Computed properties of NbW2Te6 (Cm)

NbW2Te6 was built from NbMo2Se6 (Cm; itself made from MoSe2 by substitution) by replacing Mo by W, then replacing Se by Te.

How was it computed?
We optimised the atoms and lattice with plane-wave r2SCAN+rVV10, keeping the symmetry. We then ran the hybrid HSE06 on the result. For comparison we relaxed it with rVV10.

Computing times, on virtual CPUs of a shared AMD EPYC server
Method | k-points | One run
r2SCAN+rVV10 | 9×9×9 | 4.1 min on 6 CPUs
rVV10 | 9×9×9 | 4.6 min on 4 CPUs
r2SCAN | 9×9×9 | 3.5 min on 2 CPUs
HSE06 | 9×9×9 | 4 min on 16 CPUs
One run is the wall time to compute the 9-atom cell from scratch, at fixed geometry with those k-points, plus any analysis of its bands, orbitals and charges, which differs between methods.

HSE06 tends to make a metal's bands too wide and its moments too large, so a GGA is often nearer to measurement. The density of states is a broadened average over interpolated bands, and can be 20% or more from the value at the Fermi level itself.

What does the calculation predict?
Property | r2SCAN+rVV10 | HSE06 | rVV10
Formation energy (eV/atom) | −0.224 | n/a | −0.100
Volume per atom (Å³) | 25.99 | n/a | 26.94
Density of states at E_F (states/eV per atom) | 0.45 | 0.38 | 0.50

It has no band gap in r2SCAN+rVV10, and the states at the Fermi level are mainly W d, Nb d and Te p. It has none in HSE06 either.

Where are the atoms?
{"space_group": "Cm (No. 8)", "abc_angstrom": [13.983, 3.605, 10.848], "angles": [90, 121.2, 90], "sites": [["Te", "2a", 0.4433, 0, 0.1427], ["Te", "2a", 0.6712, 0, 0.086], ["Te", "2a", 0.1089, 0, 0.4734], ["Te", "2a", 0.3369, 0, 0.4182], ["Te", "2a", 0.7686, 0, 0.8022], ["Te", "2a", 0.0041, 0, 0.745], ["Nb", "2a", 0.4418, 0, 0.885], ["W", "2a", 0.1129, 0, 0.2255], ["W", "2a", 0.7776, 0, 0.5559]]}